Relaxed structures: PtCu3

In PtCu3, one Pt atom in 8 was replaced by Li, Mg or Mo. All runs used one cell of 32 atoms, in which the atoms and the lattice relaxed.

Li substituting for Pt in PtCu3 (Pm-3m), 1 in 8, relaxed in r2SCAN:
{"group": "Pm-3m", "cell": {"a": 7.349}, "sites": [["Cu", "12i", 0, 0.2478, 0.2478], ["Cu", "12j", 0.2497, 0.2497, 0.5], ["Li", "1a", 0, 0, 0], ["Pt", "1b", 0.5, 0.5, 0.5], ["Pt", "3c", 0, 0.5, 0.5], ["Pt", "3d", 0, 0, 0.5]]}

Li substituting for Pt in PtCu3 (Pm-3m), 1 in 8, relaxed in PBEsol:
{"group": "Pm-3m", "cell": {"a": 7.316}, "sites": [["Cu", "12i", 0, 0.2479, 0.2479], ["Cu", "12j", 0.2496, 0.2496, 0.5], ["Li", "1a", 0, 0, 0], ["Pt", "1b", 0.5, 0.5, 0.5], ["Pt", "3c", 0, 0.5, 0.5], ["Pt", "3d", 0, 0, 0.5]]}

Li substituting for Pt in PtCu3 (Pm-3m), 1 in 8, relaxed in r2SCAN+SOC:
{"group": "Pm-3m", "cell": {"a": 7.346}, "sites": [["Cu", "12i", 0, 0.2478, 0.2478], ["Cu", "12j", 0.2496, 0.2496, 0.5], ["Li", "1a", 0, 0, 0], ["Pt", "1b", 0.5, 0.5, 0.5], ["Pt", "3c", 0, 0.5, 0.5], ["Pt", "3d", 0, 0, 0.5]]}

Li substituting for Pt in PtCu3 (Pm-3m), 1 in 8, relaxed in HISS:
{"group": "Pm-3m", "cell": {"a": 7.406}, "sites": [["Cu", "12i", 0, 0.2491, 0.2491], ["Cu", "12j", 0.2498, 0.2498, 0.5], ["Li", "1a", 0, 0, 0], ["Pt", "1b", 0.5, 0.5, 0.5], ["Pt", "3c", 0, 0.5, 0.5], ["Pt", "3d", 0, 0, 0.5]]}

Li substituting for Pt in PtCu3 (Pm-3m), 1 in 8, relaxed in HSE06:
{"group": "Pm-3m", "cell": {"a": 7.414}, "sites": [["Cu", "12i", 0, 0.2489, 0.2489], ["Cu", "12j", 0.2498, 0.2498, 0.5], ["Li", "1a", 0, 0, 0], ["Pt", "1b", 0.5, 0.5, 0.5], ["Pt", "3c", 0, 0.5, 0.5], ["Pt", "3d", 0, 0, 0.5]]}

Mg substituting for Pt in PtCu3 (Pm-3m), 1 in 8, relaxed in r2SCAN:
{"group": "Pm-3m", "cell": {"a": 7.375}, "sites": [["Cu", "12i", 0, 0.2511, 0.2511], ["Cu", "12j", 0.2504, 0.2504, 0.5], ["Mg", "1a", 0, 0, 0], ["Pt", "1b", 0.5, 0.5, 0.5], ["Pt", "3c", 0, 0.5, 0.5], ["Pt", "3d", 0, 0, 0.5]]}

Mg substituting for Pt in PtCu3 (Pm-3m), 1 in 8, relaxed in PBEsol:
{"group": "Pm-3m", "cell": {"a": 7.342}, "sites": [["Cu", "12i", 0, 0.2512, 0.2512], ["Cu", "12j", 0.2503, 0.2503, 0.5], ["Mg", "1a", 0, 0, 0], ["Pt", "1b", 0.5, 0.5, 0.5], ["Pt", "3c", 0, 0.5, 0.5], ["Pt", "3d", 0, 0, 0.5]]}

Mg substituting for Pt in PtCu3 (Pm-3m), 1 in 8, relaxed in r2SCAN+SOC:
{"group": "Pm-3m", "cell": {"a": 7.372}, "sites": [["Cu", "12i", 0, 0.2512, 0.2512], ["Cu", "12j", 0.2504, 0.2504, 0.5], ["Mg", "1a", 0, 0, 0], ["Pt", "1b", 0.5, 0.5, 0.5], ["Pt", "3c", 0, 0.5, 0.5], ["Pt", "3d", 0, 0, 0.5]]}

Mg substituting for Pt in PtCu3 (Pm-3m), 1 in 8, relaxed in HISS:
{"group": "Pm-3m", "cell": {"a": 7.427}, "sites": [["Cu", "12i", 0, 0.252, 0.252], ["Cu", "12j", 0.2506, 0.2506, 0.5], ["Mg", "1a", 0, 0, 0], ["Pt", "1b", 0.5, 0.5, 0.5], ["Pt", "3c", 0, 0.5, 0.5], ["Pt", "3d", 0, 0, 0.5]]}

Mg substituting for Pt in PtCu3 (Pm-3m), 1 in 8, relaxed in HSE06:
{"group": "Pm-3m", "cell": {"a": 7.438}, "sites": [["Cu", "12i", 0, 0.2519, 0.2519], ["Cu", "12j", 0.2505, 0.2505, 0.5], ["Mg", "1a", 0, 0, 0], ["Pt", "1b", 0.5, 0.5, 0.5], ["Pt", "3c", 0, 0.5, 0.5], ["Pt", "3d", 0, 0, 0.5]]}

Mo substituting for Pt in PtCu3 (Pm-3m), 1 in 8, relaxed in r2SCAN:
{"group": "Pm-3m", "cell": {"a": 7.371}, "sites": [["Cu", "12i", 0, 0.2495, 0.2495], ["Cu", "12j", 0.2508, 0.2508, 0.5], ["Mo", "1a", 0, 0, 0], ["Pt", "1b", 0.5, 0.5, 0.5], ["Pt", "3c", 0, 0.5, 0.5], ["Pt", "3d", 0, 0, 0.5]]}

Mo substituting for Pt in PtCu3 (Pm-3m), 1 in 8, relaxed in PBEsol:
{"group": "Pm-3m", "cell": {"a": 7.337}, "sites": [["Cu", "12i", 0, 0.2496, 0.2496], ["Cu", "12j", 0.2507, 0.2507, 0.5], ["Mo", "1a", 0, 0, 0], ["Pt", "1b", 0.5, 0.5, 0.5], ["Pt", "3c", 0, 0.5, 0.5], ["Pt", "3d", 0, 0, 0.5]]}

Mo substituting for Pt in PtCu3 (Pm-3m), 1 in 8, relaxed in r2SCAN+SOC:
{"group": "Pm-3m", "cell": {"a": 7.368}, "sites": [["Cu", "12i", 0, 0.2496, 0.2496], ["Cu", "12j", 0.2508, 0.2508, 0.5], ["Mo", "1a", 0, 0, 0], ["Pt", "1b", 0.5, 0.5, 0.5], ["Pt", "3c", 0, 0.5, 0.5], ["Pt", "3d", 0, 0, 0.5]]}

Mo substituting for Pt in PtCu3 (Pm-3m), 1 in 8, relaxed in HISS:
{"group": "Pm-3m", "cell": {"a": 7.415}, "sites": [["Cu", "12i", 0, 0.2494, 0.2494], ["Cu", "12j", 0.2508, 0.2508, 0.5], ["Mo", "1a", 0, 0, 0], ["Pt", "1b", 0.5, 0.5, 0.5], ["Pt", "3c", 0, 0.5, 0.5], ["Pt", "3d", 0, 0, 0.5]]}

Mo substituting for Pt in PtCu3 (Pm-3m), 1 in 8, relaxed in HSE06:
{"group": "Pm-3m", "cell": {"a": 7.426}, "sites": [["Cu", "12i", 0, 0.2496, 0.2496], ["Cu", "12j", 0.251, 0.251, 0.5], ["Mo", "1a", 0, 0, 0], ["Pt", "1b", 0.5, 0.5, 0.5], ["Pt", "3c", 0, 0.5, 0.5], ["Pt", "3d", 0, 0, 0.5]]}
